Computed properties of HfFe (P-6m2)

This crystal was built from HfMn (P-6m2; itself made from HfZr by substitution) by replacing Mn by Fe.

Method
PBE: plane-wave DFT (VASP), gave the structure
MACE-MPA-0: machine-learned potential, relaxed for itself
r2SCAN+rVV10: meta-GGA DFT (VASP), at the PBE geometry
LDA: plane-wave DFT (GPAW), at the PBE geometry

Computing times, on virtual CPUs of a shared server
Method | k-points | One run
PBE (VASP) | 13×13×4 | not given
LDA (GPAW) | 13×13×4 | 6.2 min on 2 CPUs
r2SCAN+rVV10 (VASP) | 13×13×4 | not given
MACE-MPA-0 | n/a | under 1 s on 1 CPU
One run is the wall time to compute the 4-atom cell from scratch, at fixed geometry with those k-points, plus any analysis of its bands, orbitals and charges, which differs between methods.

A machine-learned potential finds that this structure, once disturbed, distorts and gains at least 525 meV per atom. The density of states is a broadened average over interpolated bands, and can be 20% or more from the value at the Fermi level itself. Bulk HfFe was computed with one antiparallel order, which can lower its symmetry. At its relaxed geometry under PBE, the parallel order ends about 35 meV per magnetic atom higher, and no other order was tried.

Structure
The crystal is hexagonal (P-6m2). Its 4-atom cell in POSCAR format:
HfFe
1.0
3.1354 0 0
-1.5677 2.7154 0
0 0 7.8685
Fe Hf
2 2
Direct
0 0 0
0 0 0.5
0.3333 0.6667 0.25
0.3333 0.6667 0.75

Properties
Property | Method and value
Formation energy (eV/atom) | PBE gives 0.171, MACE-MPA-0 gives 0.184
Volume per atom (Å³) | PBE gives 16.75, MACE-MPA-0 gives 16.53
Density of states within 0.4 eV of E_F (states/eV per atom) | PBE gives 0.96, r2SCAN+rVV10 gives 0.58, LDA gives 1.10

It has no band gap in PBE, and the states at the Fermi level are mainly Fe d and Hf d.

Stability
At 0 K, MACE-MPA-0 finds it unstable against strain. In PBE it is unstable against its elements.